Relaxed structures from a DFT study of Mo on La's site in La2O3 (P-3m1)

They can include metastable forms and reference structures, such as a clean host or a free molecule. Learned potentials proposed many of the starting structures, and made any amorphous part.

A periodic cell (La47MoO72, charge +3), relaxed in r2SCAN:
120
Lattice="-11.8058 -6.8161 0 0 -13.6322 0 -7.8705 0 12.2532" pbc="T T T"
O -5.935 -17.037 0.015
O -7.896 -13.629 0.021
O -5.837 -10.258 0.028
O -9.823 -10.186 0.025
O -3.915 -6.822 0.011
O -1.951 -3.329 0.013
O -11.824 -13.769 0.124
O -3.784 -13.529 0.065
O -8.019 -6.765 0.12
O -10.61 -17.475 0.366
La -3.926 -11.282 1.41
La -1.896 -1.145 1.406
La -5.9 -14.756 1.495
La -9.863 -14.674 1.495
O -1.28 -12.084 1.532
La -11.813 -11.357 1.509
La -7.845 -11.355 1.504
La -9.869 -8.006 1.48
La -5.923 -7.96 1.511
La -2.037 -7.938 1.464
La -7.823 -4.594 1.489
La -3.931 -4.52 1.483
Mo -11.569 -18.026 1.877
O -7.951 -15.939 2.033
O -5.859 -12.479 2.135
O -5.918 -5.667 2.137
O -1.979 -5.655 2.145
O -3.896 -2.234 2.108
O -11.837 -16.207 2.203
O -9.825 -12.491 2.159
O -11.823 -9.118 2.201
O -7.875 -9.099 2.169
O -3.978 -9.072 2.192
O -10.133 -5.538 2.21
O -11.794 -18.151 3.81
O -3.787 -11.417 3.805
O -13.759 -7.756 3.796
O -13.736 -14.77 3.907
O -9.896 -14.768 3.872
O -5.929 -14.785 3.907
O -9.84 -7.891 3.939
O -7.919 -4.579 3.869
O -3.945 -4.512 3.923
O -11.8 -11.358 3.956
O -7.832 -11.364 3.963
O -5.913 -7.944 3.958
La -3.883 -2.234 4.537
La -7.912 -15.915 4.564
La -13.782 -12.484 4.577
La -9.822 -12.482 4.611
La -5.842 -12.489 4.557
La -11.831 -9.062 4.593
La -7.889 -9.074 4.596
La -3.921 -9.091 4.592
La -5.902 -5.667 4.602
La -11.82 -15.847 4.733
La -9.819 -5.683 4.744
La -13.78 -19.287 4.807
O -9.891 -17.047 6.03
O -13.791 -10.106 6.009
O -15.67 -20.389 6.062
O -13.722 -17.049 6.076
O -11.813 -13.69 6.089
O -7.896 -13.688 6.081
O -9.85 -10.202 6.085
O -5.784 -10.243 6.123
O -7.91 -6.761 6.104
O -3.92 -6.83 6.097
O -11.843 -6.698 6.084
O -5.948 -3.455 6.105
La -13.758 -14.714 7.633
La -9.819 -14.75 7.641
La -15.761 -11.367 7.593
La -7.876 -11.37 7.604
La -11.786 -11.321 7.602
La -9.835 -7.943 7.613
La -5.932 -1.172 7.574
La -15.818 -18.153 7.717
La -5.889 -7.995 7.658
La -13.819 -7.936 7.667
La -7.839 -4.582 7.657
La -11.826 -4.521 7.701
O -9.848 -12.479 8.248
O -13.77 -12.448 8.248
O -15.747 -9.113 8.25
O -11.837 -9.046 8.237
O -15.693 -15.874 8.347
O -11.808 -15.887 8.296
O -5.928 -12.533 8.275
O -7.871 -9.088 8.253
O -5.876 -5.751 8.318
O -13.83 -5.629 8.337
O -9.857 -5.645 8.27
O -7.884 -2.314 8.258
O -7.905 -11.37 10.028
O -11.795 -11.347 10.033
O -17.685 -7.999 9.983
O -9.84 -7.896 9.994
O -13.719 -14.703 10.113
O -9.842 -14.732 10.064
O -15.746 -11.367 10.076
O -13.863 -7.898 10.116
O -7.852 -4.641 10.115
O -11.826 -4.527 10.13
O -15.871 -18.126 10.239
O -17.72 -14.881 10.222
La -11.757 -15.88 10.736
La -15.628 -15.829 10.741
La -17.683 -12.548 10.744
La -9.843 -12.472 10.742
La -13.75 -12.421 10.712
La -15.784 -9.107 10.711
La -8.002 -9.122 10.746
La -11.823 -9.04 10.703
La -9.859 -5.683 10.726
La -7.857 -2.304 10.712
La -17.832 -19.43 10.752
La -13.824 -5.64 10.762
O -10.075 -9.919 12.109
O -19.535 -7.16 12.117

A periodic cell (La47MoO72, charge +1, atomic moments summing to 1.8 μB), relaxed in r2SCAN:
120
Lattice="-11.8058 -6.8161 0 0 -13.6322 0 -7.8705 0 12.2532" pbc="T T T"
O -7.853 -13.63 0.003
O -9.836 -10.216 0.031
O -5.865 -10.236 0.005
O -3.934 -6.815 0.02
O -1.952 -3.368 0
O -11.831 -13.709 0.099
O -3.807 -13.551 0.067
O -7.965 -6.802 0.099
O -10.295 -17.299 0.332
La -9.877 -14.774 1.517
La -5.882 -14.753 1.513
La -11.805 -11.366 1.522
La -7.846 -11.368 1.521
La -3.856 -11.3 1.464
La -9.866 -7.977 1.512
La -5.92 -7.953 1.517
La -2.005 -7.954 1.502
La -7.906 -4.572 1.515
La -3.937 -4.517 1.508
La -1.885 -1.078 1.468
Mo -11.583 -18.039 1.841
O -1.47 -12.197 1.928
O -7.898 -15.918 2.1
O -5.928 -5.662 2.149
O -3.889 -2.233 2.143
O -11.844 -16.115 2.168
O -9.827 -12.519 2.165
O -5.849 -12.477 2.151
O -11.816 -9.108 2.215
O -7.881 -9.1 2.182
O -3.962 -9.071 2.208
O -1.981 -5.663 2.17
O -10.053 -5.6 2.173
O -11.776 -18.145 3.942
O -13.751 -14.763 3.946
O -9.873 -14.784 3.913
O -5.911 -14.776 3.937
O -3.84 -11.388 3.875
O -13.761 -7.831 3.88
O -7.915 -4.57 3.91
O -3.948 -4.521 3.942
O -11.796 -11.365 3.969
O -7.842 -11.373 3.967
O -9.837 -7.92 3.968
O -5.915 -7.945 3.961
La -7.883 -15.915 4.603
La -13.783 -12.484 4.604
La -9.823 -12.499 4.617
La -5.849 -12.49 4.59
La -11.823 -9.079 4.622
La -7.878 -9.087 4.617
La -3.931 -9.083 4.62
La -5.908 -5.673 4.611
La -3.896 -2.244 4.582
La -13.721 -19.26 4.665
La -11.818 -15.883 4.691
La -9.847 -5.677 4.7
O -13.789 -10.155 6.047
O -15.727 -20.412 6.122
O -13.748 -17.045 6.105
O -9.853 -17.04 6.097
O -11.808 -13.654 6.127
O -7.882 -13.669 6.106
O -9.833 -10.217 6.111
O -5.827 -10.233 6.131
O -7.872 -6.804 6.146
O -3.927 -6.826 6.112
O -11.845 -6.733 6.109
O -5.938 -3.45 6.112
La -9.83 -14.763 7.649
La -13.755 -14.735 7.642
La -15.759 -11.363 7.623
La -7.879 -11.371 7.642
La -11.789 -11.346 7.627
La -9.824 -7.952 7.65
La -5.916 -1.141 7.624
La -15.795 -18.172 7.705
La -5.909 -7.984 7.684
La -13.807 -7.92 7.655
La -7.855 -4.57 7.661
La -11.827 -4.536 7.685
O -15.705 -15.884 8.346
O -11.81 -15.901 8.304
O -13.779 -12.464 8.27
O -9.842 -12.491 8.282
O -5.927 -12.507 8.317
O -15.745 -9.104 8.272
O -11.83 -9.06 8.253
O -7.869 -9.103 8.303
O -9.854 -5.663 8.288
O -5.883 -5.732 8.333
O -7.873 -2.299 8.281
O -13.821 -5.636 8.353
O -11.802 -11.363 10.048
O -17.688 -7.972 10.041
O -9.834 -7.921 10.044
O -13.727 -14.72 10.11
O -9.849 -14.748 10.067
O -15.749 -11.361 10.091
O -7.911 -11.377 10.076
O -13.842 -7.904 10.104
O -7.855 -4.623 10.107
O -11.818 -4.538 10.122
O -15.836 -18.14 10.225
O -17.72 -14.853 10.211
La -13.76 -12.436 10.736
La -15.77 -9.091 10.736
La -11.825 -9.062 10.726
La -9.849 -5.689 10.749
La -7.863 -2.296 10.735
La -17.819 -19.372 10.823
La -11.763 -15.899 10.757
La -15.647 -15.844 10.753
La -17.691 -12.536 10.771
La -9.844 -12.489 10.778
La -7.961 -9.147 10.822
La -13.81 -5.649 10.783
O -10.079 -10 12.138
O -7.811 -0.307 12.139
O -13.771 -17.007 12.25

A periodic cell (La47MoO72, charge -1, atomic moments summing to 3.5 μB), relaxed in r2SCAN:
120
Lattice="-11.8058 -6.8161 0 0 -13.6322 0 -7.8705 0 12.2532" pbc="T T T"
O -7.875 -13.631 0.006
O -9.843 -10.255 -0.001
O -7.841 -6.851 -0.001
O -5.905 -3.414 0.009
O -9.884 -17.063 0.113
La -5.868 -14.752 1.507
La -9.803 -14.734 1.508
La -11.81 -11.377 1.509
La -7.853 -11.351 1.496
La -3.879 -11.332 1.501
La -9.871 -7.985 1.501
La -5.929 -7.955 1.509
La -2.011 -7.964 1.497
La -7.826 -4.538 1.514
La -3.922 -4.538 1.5
La -1.922 -1.091 1.508
Mo -11.09 -17.759 1.837
O -11.843 -15.827 2.119
O -2.05 -12.537 2.14
O -9.801 -5.751 2.117
O -7.834 -15.889 2.164
O -9.826 -12.482 2.176
O -5.878 -12.484 2.154
O -11.813 -9.12 2.21
O -7.886 -9.095 2.18
O -3.966 -9.067 2.204
O -5.888 -5.681 2.179
O -1.977 -5.68 2.176
O -3.909 -2.264 2.163
O -11.735 -18.128 3.835
O -9.827 -14.755 3.945
O -7.852 -11.363 3.948
O -13.781 -14.764 3.968
O -5.895 -14.766 3.958
O -11.802 -11.376 3.971
O -3.927 -11.337 3.971
O -9.848 -7.96 3.973
O -13.758 -7.941 3.987
O -5.925 -7.95 3.971
O -7.86 -4.554 3.953
O -3.937 -4.538 3.959
La -13.725 -19.269 4.505
La -11.804 -15.873 4.613
La -7.874 -15.911 4.61
La -13.774 -12.492 4.615
La -9.818 -12.488 4.62
La -5.885 -12.491 4.607
La -11.81 -9.101 4.633
La -7.879 -9.098 4.62
La -3.945 -9.075 4.629
La -9.828 -5.692 4.616
La -5.894 -5.683 4.627
La -3.923 -2.266 4.609
O -13.72 -17.029 6.091
O -9.859 -17.045 6.095
O -11.796 -13.645 6.122
O -7.874 -13.624 6.119
O -3.971 -13.62 6.144
O -13.782 -10.236 6.104
O -9.819 -10.246 6.115
O -5.912 -10.23 6.148
O -7.887 -6.829 6.136
O -3.943 -6.827 6.12
O -11.794 -6.737 6.088
O -5.917 -3.428 6.117
La -15.779 -18.205 7.65
La -13.787 -14.78 7.63
La -9.852 -14.757 7.641
La -15.75 -11.374 7.626
La -11.805 -11.372 7.638
La -13.795 -7.93 7.598
La -9.829 -7.943 7.639
La -7.873 -4.553 7.624
La -11.826 -4.541 7.621
La -5.909 -1.131 7.631
La -7.88 -11.368 7.663
La -5.931 -7.984 7.666
O -11.816 -9.081 8.229
O -15.751 -15.925 8.301
O -11.822 -15.898 8.289
O -13.78 -12.512 8.276
O -9.84 -12.493 8.317
O -5.93 -12.501 8.331
O -15.739 -9.102 8.255
O -7.89 -9.107 8.326
O -13.804 -5.664 8.292
O -9.851 -5.665 8.271
O -5.906 -5.713 8.286
O -7.883 -2.275 8.26
O -13.81 -7.932 10.026
O -9.838 -7.924 10.045
O -7.868 -4.581 10.042
O -15.795 -18.186 10.136
O -17.735 -14.812 10.131
O -13.804 -14.782 10.077
O -9.875 -14.762 10.059
O -15.75 -11.375 10.061
O -11.825 -11.382 10.053
O -7.896 -11.372 10.123
O -17.689 -7.964 10.051
O -11.828 -4.543 10.067
La -15.748 -15.915 10.748
La -11.811 -15.902 10.738
La -17.728 -12.511 10.736
La -13.774 -12.502 10.733
La -15.74 -9.093 10.722
La -11.816 -9.085 10.709
La -13.795 -5.688 10.735
La -9.848 -5.669 10.73
La -7.882 -2.275 10.722
La -17.782 -19.354 10.831
La -9.842 -12.498 10.812
La -7.944 -9.126 10.832
O -10.087 -10.045 12.1
O -7.863 -0.293 12.101
O -11.83 -13.646 12.2
O -13.821 -10.198 12.228
O -11.832 -6.801 12.242
O -7.876 -6.775 12.247
O -9.847 -3.456 12.222

A periodic cell (La47MoO72, charge -3, atomic moments summing to 1.9 μB), relaxed in r2SCAN:
120
Lattice="-11.8058 -6.8161 0 0 -13.6322 0 -7.8705 0 12.2532" pbc="T T T"
O -9.713 -16.966 0.02
O -9.855 -10.261 0.011
O -3.972 -6.801 0.004
La -9.75 -14.819 1.537
La -5.812 -14.717 1.515
La -11.801 -11.397 1.52
La -7.865 -11.356 1.505
La -3.904 -11.304 1.511
La -9.879 -7.993 1.506
La -2.022 -7.958 1.504
La -5.942 -7.934 1.515
La -3.936 -4.542 1.509
La -7.877 -4.443 1.542
La -1.904 -1.123 1.523
Mo -10.914 -17.656 1.912
O -11.864 -15.805 2.055
O -9.792 -5.777 2.054
O -7.702 -15.811 2.211
O -2.214 -12.629 2.176
O -9.823 -12.477 2.19
O -5.891 -12.462 2.177
O -11.802 -9.14 2.244
O -7.889 -9.095 2.188
O -3.974 -9.046 2.229
O -5.883 -5.679 2.19
O -1.98 -5.68 2.188
O -3.896 -2.28 2.188
O -11.883 -18.212 3.76
O -13.757 -14.777 3.977
O -9.802 -14.681 4.023
O -5.865 -14.746 4.012
O -11.807 -11.371 3.994
O -7.854 -11.342 3.96
O -3.961 -11.306 4.005
O -13.753 -7.976 4.031
O -5.925 -7.958 3.983
O -9.852 -7.934 3.983
O -7.79 -4.577 4.03
O -3.92 -4.543 3.974
La -13.773 -19.287 4.524
La -11.743 -15.958 4.519
La -9.876 -5.602 4.519
La -7.893 -15.926 4.59
La -13.762 -12.51 4.628
La -9.814 -12.459 4.636
La -5.904 -12.479 4.631
La -7.889 -9.077 4.632
La -3.933 -9.065 4.647
La -5.868 -5.699 4.634
La -3.927 -2.28 4.635
La -11.796 -9.089 4.656
O -9.894 -17.077 6.076
O -13.731 -17.049 6.121
O -15.722 -13.649 6.114
O -13.785 -10.248 6.141
O -9.812 -10.21 6.126
O -11.822 -6.738 6.129
O -11.801 -13.593 6.183
O -7.852 -13.577 6.165
O -3.982 -13.609 6.185
O -5.935 -10.225 6.181
O -7.846 -6.877 6.2
O -5.874 -3.435 6.153
La -13.769 -14.79 7.615
La -9.866 -14.737 7.628
La -15.752 -11.358 7.646
La -13.788 -7.926 7.614
La -11.828 -4.554 7.614
La -7.862 -4.566 7.607
La -5.916 -1.113 7.649
La -15.777 -18.203 7.675
La -11.816 -11.377 7.655
La -7.872 -11.363 7.703
La -5.946 -7.992 7.693
La -9.811 -7.938 7.651
O -11.807 -9.075 8.239
O -7.897 -2.277 8.231
O -15.752 -15.923 8.297
O -11.809 -15.909 8.284
O -13.793 -12.514 8.287
O -9.843 -12.484 8.334
O -15.744 -9.084 8.274
O -13.803 -5.668 8.311
O -9.838 -5.668 8.283
O -5.898 -5.71 8.292
O -5.926 -12.488 8.37
O -7.889 -9.114 8.376
O -13.787 -14.784 10.042
O -9.878 -14.756 10.043
O -13.8 -7.933 10.027
O -7.863 -4.572 10.022
O -15.769 -18.205 10.141
O -17.744 -14.78 10.139
O -15.758 -11.36 10.072
O -11.832 -11.386 10.058
O -17.708 -7.947 10.07
O -9.826 -7.934 10.077
O -11.821 -4.553 10.069
O -7.909 -11.384 10.155
La -11.82 -15.908 10.73
La -13.788 -12.521 10.737
La -15.742 -9.069 10.735
La -11.813 -9.087 10.717
La -9.83 -5.671 10.735
La -7.894 -2.272 10.71
La -15.757 -15.921 10.765
La -17.735 -12.507 10.758
La -9.856 -12.501 10.841
La -13.793 -5.687 10.76
La -17.776 -19.314 10.902
La -7.911 -9.144 10.904
O -10.154 -10.073 12.128
O -7.906 -0.354 12.138
O -13.727 -17.006 12.242
O -11.852 -13.658 12.167
O -15.689 -13.613 12.234
O -13.827 -10.186 12.238
O -15.698 -6.9 12.216
O -7.908 -6.73 12.217
O -9.835 -3.454 12.223

A periodic cell (La47MoO72, charge -2, atomic moments summing to 2.7 μB), relaxed in r2SCAN:
120
Lattice="-11.8058 -6.8161 0 0 -13.6322 0 -7.8705 0 12.2532" pbc="T T T"
O -9.842 -10.26 0.004
O -9.808 -17.013 0.11
La -9.776 -14.77 1.544
La -5.831 -14.723 1.514
La -11.806 -11.381 1.513
La -7.863 -11.346 1.498
La -3.901 -11.309 1.505
La -9.876 -7.995 1.5
La -5.937 -7.941 1.514
La -2.022 -7.949 1.499
La -7.852 -4.487 1.549
La -3.93 -4.537 1.506
La -1.919 -1.107 1.515
Mo -10.971 -17.684 1.881
O -11.865 -15.804 2.072
O -9.8 -5.773 2.061
O -7.75 -15.836 2.18
O -2.169 -12.597 2.166
O -9.827 -12.47 2.18
O -5.889 -12.465 2.167
O -11.812 -9.127 2.224
O -7.887 -9.09 2.188
O -3.972 -9.048 2.218
O -5.883 -5.679 2.18
O -1.977 -5.67 2.183
O -3.902 -2.273 2.176
O -11.819 -18.17 3.775
O -13.766 -14.765 3.973
O -5.882 -14.752 3.99
O -9.811 -14.681 3.987
O -11.808 -11.363 3.982
O -7.854 -11.341 3.956
O -3.954 -11.313 3.991
O -13.757 -7.961 4.009
O -5.924 -7.954 3.981
O -9.852 -7.937 3.976
O -7.799 -4.572 3.993
O -3.924 -4.539 3.968
La -13.762 -19.278 4.512
La -11.762 -15.913 4.547
La -9.85 -5.629 4.547
La -7.892 -15.917 4.593
La -13.764 -12.499 4.626
La -9.818 -12.452 4.633
La -5.901 -12.481 4.622
La -11.804 -9.085 4.646
La -7.886 -9.076 4.631
La -3.933 -9.066 4.643
La -5.87 -5.694 4.638
La -3.928 -2.272 4.624
O -9.878 -17.054 6.065
O -13.726 -17.036 6.105
O -15.733 -13.648 6.123
O -7.864 -13.594 6.148
O -13.783 -10.239 6.126
O -9.817 -10.216 6.125
O -11.81 -6.729 6.104
O -5.896 -3.426 6.14
O -11.796 -13.613 6.153
O -3.974 -13.609 6.158
O -5.925 -10.223 6.176
O -7.867 -6.846 6.167
La -13.776 -14.783 7.617
La -9.862 -14.736 7.627
La -15.752 -11.365 7.631
La -11.813 -11.367 7.643
La -13.794 -7.924 7.599
La -9.822 -7.927 7.632
La -7.866 -4.558 7.608
La -11.832 -4.541 7.609
La -5.916 -1.125 7.631
La -15.783 -18.198 7.662
La -7.872 -11.357 7.685
La -5.935 -7.987 7.68
O -11.812 -9.071 8.228
O -7.898 -2.272 8.239
O -15.749 -15.921 8.305
O -11.812 -15.899 8.283
O -13.785 -12.51 8.278
O -9.838 -12.477 8.323
O -15.742 -9.09 8.258
O -13.809 -5.66 8.3
O -9.847 -5.655 8.269
O -5.903 -5.713 8.287
O -5.93 -12.497 8.353
O -7.894 -9.102 8.354
O -9.879 -14.75 10.046
O -13.808 -7.925 10.021
O -7.862 -4.574 10.027
O -15.796 -18.186 10.144
O -17.74 -14.806 10.137
O -13.798 -14.78 10.06
O -15.755 -11.366 10.06
O -11.83 -11.377 10.051
O -17.702 -7.958 10.055
O -9.837 -7.918 10.052
O -11.831 -4.543 10.059
O -7.891 -11.364 10.15
La -11.815 -15.902 10.728
La -17.729 -12.511 10.744
La -13.781 -12.504 10.728
La -15.742 -9.081 10.72
La -11.819 -9.077 10.703
La -13.799 -5.681 10.746
La -9.842 -5.659 10.723
La -7.896 -2.275 10.707
La -15.745 -15.909 10.76
La -9.849 -12.491 10.821
La -17.779 -19.349 10.863
La -7.943 -9.114 10.862
O -10.126 -10.041 12.102
O -7.887 -0.327 12.108
O -13.755 -17.028 12.246
O -15.722 -13.617 12.242
O -11.847 -13.645 12.176
O -13.828 -10.188 12.231
O -15.705 -6.887 12.224
O -11.837 -6.788 12.242
O -7.892 -6.745 12.224
O -9.851 -3.452 12.207

A periodic cell (La47MoO72, atomic moments summing to 0.9 μB), relaxed in r2SCAN:
120
Lattice="-11.8058 -6.8161 0 0 -13.6322 0 -7.8705 0 12.2532" pbc="T T T"
O -5.936 -17.037 0.002
O -11.811 -13.668 0.037
O -9.835 -10.191 0.011
O -7.926 -6.789 0.042
O -3.929 -6.812 0.009
O -10.01 -17.125 0.2
La -9.755 -14.7 1.499
La -5.837 -14.72 1.502
La -11.804 -11.364 1.499
La -7.851 -11.317 1.491
La -3.9 -11.3 1.501
La -9.877 -7.981 1.466
La -5.933 -7.936 1.501
La -2.024 -7.945 1.456
La -7.789 -4.491 1.505
La -3.912 -4.529 1.487
La -1.917 -1.094 1.501
Mo -11.074 -17.735 1.842
O -11.78 -16.011 2.07
O -7.796 -15.851 2.138
O -9.941 -5.583 2.073
O -3.901 -2.261 2.15
O -2.166 -12.585 2.165
O -9.817 -12.463 2.154
O -5.888 -12.459 2.151
O -11.796 -9.114 2.203
O -7.897 -9.065 2.169
O -3.966 -9.031 2.201
O -5.883 -5.663 2.157
O -1.969 -5.674 2.153
O -11.79 -18.144 3.736
O -13.721 -14.779 3.9
O -9.838 -14.72 3.911
O -7.856 -11.329 3.946
O -9.85 -7.873 3.919
O -7.854 -4.558 3.921
O -3.926 -4.536 3.941
O -5.89 -14.752 3.961
O -11.8 -11.362 3.954
O -3.95 -11.299 3.988
O -13.748 -7.953 3.994
O -5.923 -7.934 3.963
La -13.769 -19.278 4.501
La -11.781 -15.89 4.643
La -7.88 -15.899 4.58
La -13.761 -12.496 4.593
La -9.819 -12.464 4.611
La -5.897 -12.474 4.601
La -11.792 -9.083 4.618
La -7.894 -9.056 4.602
La -3.922 -9.043 4.613
La -5.888 -5.668 4.612
La -3.917 -2.269 4.596
La -9.849 -5.633 4.653
O -9.893 -17.046 6.027
O -13.679 -17.006 6.074
O -11.798 -13.66 6.103
O -15.711 -13.642 6.089
O -7.893 -13.619 6.101
O -3.961 -13.605 6.139
O -13.782 -10.239 6.099
O -9.829 -10.19 6.09
O -7.905 -6.794 6.126
O -11.784 -6.685 6.08
O -5.92 -3.438 6.105
O -5.923 -10.198 6.17
La -15.803 -18.191 7.637
La -13.765 -14.764 7.616
La -9.845 -14.728 7.638
La -15.737 -11.372 7.61
La -11.816 -11.338 7.624
La -7.89 -11.345 7.647
La -13.811 -7.911 7.595
La -9.84 -7.911 7.629
La -7.85 -4.559 7.631
La -11.843 -4.53 7.634
La -5.917 -1.133 7.602
La -5.927 -7.995 7.654
O -15.741 -9.1 8.236
O -11.831 -9.049 8.22
O -7.893 -2.283 8.239
O -15.735 -15.91 8.289
O -11.802 -15.887 8.29
O -13.771 -12.498 8.273
O -9.854 -12.469 8.297
O -5.942 -12.498 8.303
O -7.901 -9.081 8.316
O -5.891 -5.725 8.283
O -13.827 -5.641 8.296
O -9.85 -5.63 8.273
O -11.823 -11.357 10.045
O -17.691 -7.963 10.016
O -13.836 -7.901 10.04
O -9.851 -7.898 10.029
O -15.827 -18.16 10.14
O -17.731 -14.83 10.14
O -13.79 -14.766 10.062
O -9.861 -14.733 10.053
O -15.756 -11.368 10.058
O -7.91 -11.361 10.098
O -7.848 -4.597 10.062
O -11.847 -4.537 10.084
La -15.709 -15.885 10.718
La -11.792 -15.879 10.732
La -17.706 -12.527 10.727
La -13.763 -12.482 10.723
La -15.75 -9.094 10.701
La -11.835 -9.06 10.699
La -13.823 -5.66 10.73
La -9.86 -5.648 10.721
La -7.88 -2.274 10.708
La -17.802 -19.368 10.791
La -9.853 -12.479 10.803
La -7.972 -9.11 10.801
O -10.106 -9.992 12.103
O -7.835 -0.313 12.103
O -11.844 -13.637 12.162
O -13.83 -10.178 12.224
O -9.841 -3.444 12.202
O -15.757 -13.634 12.251

A periodic cell (La47MoO72, charge +2, atomic moments summing to 0.9 μB), relaxed in r2SCAN:
120
Lattice="-11.8058 -6.8161 0 0 -13.6322 0 -7.8705 0 12.2532" pbc="T T T"
O -5.907 -16.996 0
O -7.858 -13.625 0.007
O -9.822 -10.205 0.029
O -5.831 -10.249 0.04
O -3.929 -6.803 0.016
O -1.945 -3.324 0.033
O -11.83 -13.717 0.109
O -3.8 -13.542 0.076
O -7.981 -6.791 0.101
O -10.4 -17.353 0.395
La -3.922 -11.268 1.424
La -1.887 -1.147 1.421
La -9.877 -14.743 1.517
La -5.887 -14.747 1.511
O -1.3 -12.096 1.468
La -11.805 -11.361 1.525
La -7.852 -11.361 1.518
La -9.866 -7.978 1.511
La -5.923 -7.943 1.522
La -2.01 -7.946 1.498
La -7.891 -4.572 1.512
La -3.936 -4.519 1.505
Mo -11.595 -18.04 1.856
O -7.913 -15.919 2.086
O -5.932 -5.653 2.148
O -3.887 -2.234 2.135
O -11.832 -16.137 2.199
O -9.827 -12.51 2.168
O -5.854 -12.467 2.15
O -11.814 -9.113 2.223
O -7.873 -9.098 2.183
O -3.972 -9.061 2.211
O -1.979 -5.652 2.168
O -10.07 -5.57 2.204
O -11.8 -18.154 3.833
O -3.778 -11.41 3.818
O -13.754 -7.752 3.814
O -13.746 -14.754 3.95
O -9.877 -14.775 3.909
O -5.91 -14.769 3.936
O -7.916 -4.564 3.907
O -3.945 -4.509 3.942
O -11.792 -11.356 3.974
O -7.833 -11.366 3.969
O -9.832 -7.91 3.977
O -5.91 -7.936 3.969
La -7.888 -15.905 4.593
La -13.778 -12.473 4.6
La -9.817 -12.489 4.62
La -5.835 -12.475 4.576
La -11.829 -9.061 4.612
La -7.875 -9.081 4.613
La -3.923 -9.085 4.61
La -5.904 -5.662 4.612
La -3.878 -2.228 4.561
La -11.817 -15.868 4.708
La -9.839 -5.676 4.715
La -13.76 -19.272 4.82
O -13.786 -10.1 6.022
O -15.673 -20.378 6.089
O -9.898 -17.052 6.066
O -13.727 -17.046 6.095
O -11.801 -13.663 6.121
O -7.881 -13.668 6.104
O -15.729 -13.635 6.116
O -9.832 -10.215 6.113
O -5.787 -10.246 6.12
O -7.88 -6.781 6.14
O -11.844 -6.703 6.102
O -5.934 -3.443 6.116
La -13.752 -14.712 7.638
La -15.761 -11.356 7.614
La -7.873 -11.371 7.637
La -11.774 -11.328 7.62
La -9.813 -7.944 7.632
La -5.92 -1.15 7.601
La -15.808 -18.15 7.737
La -9.826 -14.748 7.652
La -5.894 -7.976 7.681
La -13.804 -7.926 7.683
La -7.845 -4.577 7.661
La -11.814 -4.517 7.711
O -11.822 -9.047 8.248
O -11.807 -15.883 8.312
O -9.84 -12.481 8.278
O -5.923 -12.515 8.309
O -13.769 -12.44 8.258
O -15.739 -9.099 8.264
O -7.858 -9.099 8.285
O -5.876 -5.732 8.334
O -13.819 -5.624 8.35
O -9.85 -5.65 8.287
O -7.878 -2.303 8.261
O -15.694 -15.867 8.353
O -17.677 -7.983 10.002
O -9.821 -7.899 10.012
O -13.72 -14.698 10.105
O -9.84 -14.732 10.079
O -15.743 -11.353 10.089
O -7.907 -11.373 10.08
O -11.788 -11.348 10.055
O -13.848 -7.895 10.117
O -7.851 -4.627 10.112
O -11.812 -4.524 10.138
O -15.849 -18.123 10.243
O -17.715 -14.855 10.223
La -13.756 -12.422 10.723
La -15.776 -9.088 10.731
La -11.81 -9.033 10.717
La -9.845 -5.687 10.745
La -7.849 -2.298 10.722
La -17.817 -19.399 10.807
La -11.765 -15.879 10.752
La -15.631 -15.823 10.757
La -17.685 -12.533 10.769
La -9.844 -12.479 10.772
La -7.971 -9.126 10.8
La -13.814 -5.636 10.787
O -10.08 -9.893 12.128
O -19.519 -7.177 12.133
